Relaxed structures: Cs2MgCdAs2

In Cs2MgCdAs2, a fraction x of the As atoms was replaced by Sb. Every composition used one cell of 12 atoms with 4 of these sites, and the atoms and the lattice relaxed.

Cs2MgCdAs2 (P-4m2), relaxed in PBEsol (VASP):
{"group": "P-4m2", "cell": {"a": 4.589, "c": 8.644}, "sites": [["As", "2g", 0, 0.5, 0.1781], ["Cd", "1b", 0.5, 0.5, 0], ["Cs", "2g", 0, 0.5, 0.6483], ["Mg", "1a", 0, 0, 0]]}

Cs2MgCdAs2 (P-4m2), relaxed in TPSS (VASP):
{"group": "P-4m2", "cell": {"a": 4.667, "c": 8.928}, "sites": [["As", "2g", 0, 0.5, 0.1721], ["Cd", "1b", 0.5, 0.5, 0], ["Cs", "2g", 0, 0.5, 0.6568], ["Mg", "1a", 0, 0, 0]]}

Cs2MgCdAs2 (P-4m2), relaxed in mBEEF (VASP):
{"group": "P-4m2", "cell": {"a": 4.64, "c": 9.015}, "sites": [["As", "2g", 0, 0.5, 0.1684], ["Cd", "1b", 0.5, 0.5, 0], ["Cs", "2g", 0, 0.5, 0.6545], ["Mg", "1a", 0, 0, 0]]}

Cs2MgCdAs2 (P-4m2), relaxed in LDA (SIESTA):
{"group": "P-4m2", "cell": {"a": 4.527, "c": 8.457}, "sites": [["As", "2g", 0, 0.5, 0.1827], ["Cd", "1b", 0.5, 0.5, 0], ["Cs", "2g", 0, 0.5, 0.6443], ["Mg", "1a", 0, 0, 0]]}

Cs4Mg2Cd2SbAs3 (Fmm2), relaxed in PBEsol (VASP):
{"group": "Fmm2", "cell": {"a": 9.316, "b": 9.343, "c": 17.452}, "sites": [["As", "4a", 0, 0, 0.837], ["As", "8b", 0.25, 0.25, 0.1606], ["Cd", "8d", 0.2456, 0, 0.7482], ["Cs", "4a", 0, 0, 0.0768], ["Cs", "4a", 0, 0, 0.5755], ["Cs", "8b", 0.25, 0.25, 0.4277], ["Mg", "8c", 0, 0.242, 0.7474], ["Sb", "4a", 0, 0, 0.3429]]}

Cs4Mg2Cd2SbAs3 (Fmm2), relaxed in LDA (SIESTA):
{"group": "Fmm2", "cell": {"a": 9.188, "b": 9.206, "c": 17.08}, "sites": [["As", "4a", 0, 0, 0.8397], ["As", "8b", 0.25, 0.25, 0.1582], ["Cd", "8d", 0.2454, 0, 0.7479], ["Cs", "4a", 0, 0, 0.0745], ["Cs", "4a", 0, 0, 0.5742], ["Cs", "8b", 0.25, 0.25, 0.4298], ["Mg", "8c", 0, 0.2427, 0.7475], ["Sb", "4a", 0, 0, 0.3447]]}

Cs2MgCdSbAs (I212121), relaxed in PBEsol (VASP):
{"group": "I2_12_12_1", "cell": {"a": 6.694, "b": 6.72, "c": 17.59}, "sites": [["As", "4c", 0, 0.25, 0.4125], ["Cd", "4b", 0.25, 0.0095, 0.5], ["Cs", "4c", 0, 0.25, 0.175], ["Cs", "4c", 0, 0.25, 0.6758], ["Mg", "4b", 0.25, 0.4826, 0.5], ["Sb", "4c", 0, 0.25, 0.907]]}

Cs2MgCdSbAs (I212121), relaxed in TPSS (VASP):
{"group": "I2_12_12_1", "cell": {"a": 6.819, "b": 6.839, "c": 18.107}, "sites": [["As", "4c", 0, 0.25, 0.9157], ["Cd", "4b", 0.25, 0.0086, 0], ["Cs", "4c", 0, 0.25, 0.1724], ["Cs", "4c", 0, 0.25, 0.6703], ["Mg", "4b", 0.25, 0.4815, 0], ["Sb", "4c", 0, 0.25, 0.4097]]}

Cs2MgCdSbAs (I212121), relaxed in mBEEF (VASP):
{"group": "I2_12_12_1", "cell": {"a": 6.77, "b": 6.805, "c": 18.263}, "sites": [["As", "4c", 0, 0.25, 0.9175], ["Cd", "4b", 0.25, 0.0076, 0], ["Cs", "4c", 0, 0.25, 0.1738], ["Cs", "4c", 0, 0.25, 0.6723], ["Mg", "4b", 0.25, 0.4802, 0], ["Sb", "4c", 0, 0.25, 0.4112]]}

Cs2MgCdSbAs (I212121), relaxed in LDA (SIESTA):
{"group": "I2_12_12_1", "cell": {"a": 6.594, "b": 6.624, "c": 17.225}, "sites": [["As", "4c", 0, 0.25, 0.9098], ["Cd", "4b", 0.25, 0.0101, 0], ["Cs", "4c", 0, 0.25, 0.177], ["Cs", "4c", 0, 0.25, 0.6774], ["Mg", "4b", 0.25, 0.484, 0], ["Sb", "4c", 0, 0.25, 0.4052]]}

Cs4Mg2Cd2Sb3As (Fmm2), relaxed in PBEsol (VASP):
{"group": "Fmm2", "cell": {"a": 9.596, "b": 9.628, "c": 17.721}, "sites": [["As", "4a", 0, 0, 0.1617], ["Cd", "8c", 0, 0.2449, 0.2484], ["Cs", "4a", 0, 0, 0.427], ["Cs", "4a", 0, 0, 0.9264], ["Cs", "8b", 0.25, 0.25, 0.0759], ["Mg", "8d", 0.2403, 0, 0.2474], ["Sb", "4a", 0, 0, 0.6568], ["Sb", "8b", 0.25, 0.25, 0.3423]]}

Cs4Mg2Cd2Sb3As (Fmm2), relaxed in LDA (SIESTA):
{"group": "Fmm2", "cell": {"a": 9.457, "b": 9.476, "c": 17.37}, "sites": [["As", "4a", 0, 0, 0.1589], ["Cd", "8c", 0, 0.2444, 0.2481], ["Cs", "4a", 0, 0, 0.4283], ["Cs", "4a", 0, 0, 0.9289], ["Cs", "8b", 0.25, 0.25, 0.0745], ["Mg", "8d", 0.2411, 0, 0.2474], ["Sb", "4a", 0, 0, 0.655], ["Sb", "8b", 0.25, 0.25, 0.3444]]}

Cs2MgCdSb2 (P-4m2), relaxed in r2SCAN (VASP):
{"group": "P-4m2", "cell": {"a": 4.936, "c": 9.069}, "sites": [["Cd", "1b", 0.5, 0.5, 0], ["Cs", "2g", 0, 0.5, 0.6481], ["Mg", "1a", 0, 0, 0], ["Sb", "2g", 0, 0.5, 0.1811]]}

Cs2MgCdSb2 (P-4m2), relaxed in PBEsol (VASP):
{"group": "P-4m2", "cell": {"a": 4.87, "c": 8.923}, "sites": [["Cd", "1b", 0.5, 0.5, 0], ["Cs", "2g", 0, 0.5, 0.6496], ["Mg", "1a", 0, 0, 0], ["Sb", "2g", 0, 0.5, 0.1855]]}

Cs2MgCdSb2 (P-4m2), relaxed in mBEEF (VASP):
{"group": "P-4m2", "cell": {"a": 4.936, "c": 9.227}, "sites": [["Cd", "1b", 0.5, 0.5, 0], ["Cs", "2g", 0, 0.5, 0.653], ["Mg", "1a", 0, 0, 0], ["Sb", "2g", 0, 0.5, 0.1765]]}

Cs2MgCdSb2 (P-4m2), relaxed in LDA (SIESTA):
{"group": "P-4m2", "cell": {"a": 4.795, "c": 8.752}, "sites": [["Cd", "1b", 0.5, 0.5, 0], ["Cs", "2g", 0, 0.5, 0.6467], ["Mg", "1a", 0, 0, 0], ["Sb", "2g", 0, 0.5, 0.1897]]}
